Crystal record: Ga2GeBi (I-42d)

The starting structure is a calculated one from the Alexandria database (agm002831015).

Method
Our DFT code relaxed the cell in r2SCAN, with our DFT code's soft PAW datasets, plane waves to 500 eV, Gaussian smearing of 0.1 eV. A copy was also relaxed with PBEsol (our DFT code) and the machine-learned potential SevenNet-l3i5.

Computing times, on virtual CPUs of a shared AMD EPYC server
Method | k-points | One run
r2SCAN (our DFT code) | 9×9×9 | 3 min on 1 CPU
r2SCAN (GPAW) | 9×9×9 | not given
PBEsol (our DFT code) | 9×9×9 | 2 min on 1 CPU
r2SCAN-L (VASP) | 9×9×9 | not given
r2SCAN+SOC (our DFT code) | 9×9×9 | 3 min on 2 CPUs
HSE06 (our DFT code) | 9×9×9 | 2.4 min on 16 CPUs
HISS (our DFT code) | 9×9×9 | 2.8 min on 16 CPUs
SevenNet-l3i5 | n/a | under 1 s on 1 CPU
One run is the wall time to compute the 8-atom cell from scratch, at fixed geometry with those k-points, plus any analysis of its bands, orbitals and charges, which differs between methods.

The density of states is a broadened average over interpolated bands, and can be 20% or more from the value at the Fermi level itself.

Structure
data_Ga2GeBi
_symmetry_space_group_name_H-M 'I-42d'
_symmetry_Int_Tables_number 122
_cell_length_a 6.014
_cell_length_b 6.014
_cell_length_c 12.002
_cell_angle_alpha 90
_cell_angle_beta 90
_cell_angle_gamma 90
loop_
_atom_site_label
_atom_site_fract_x
_atom_site_fract_y
_atom_site_fract_z
Ga1 0.2075 0.25 0.125
Ge1 0 0 0
Bi1 0 0 0.5

Properties
Formation energy (eV/atom): r2SCAN gives 0.056, PBEsol gives 0.098, SevenNet-l3i5 gives 0.015
Volume per atom (Å³): r2SCAN gives 27.13, PBEsol gives 26.91, SevenNet-l3i5 gives 27.03
Bulk modulus (GPa): PBEsol gives 49, SevenNet-l3i5 gives 53
Density of states at E_F (states/eV per atom): r2SCAN gives 0.48, PBEsol gives 0.49
Shear modulus (GPa): PBEsol gives 7, SevenNet-l3i5 gives 15
Highest phonon at Γ (cm⁻¹): PBEsol gives 237, SevenNet-l3i5 gives 228

It has no band gap in r2SCAN, and the states at the Fermi level are mainly Bi p, Ga p and Ge p. It has none in HSE06 or HISS either. Local-orbital rev-vdW-DF2 in the program CP2K has no result, as it failed a test of convergence.

Stability
At 0 K, PBEsol finds no imaginary vibration at the zone centre. In r2SCAN it is unstable against its elements.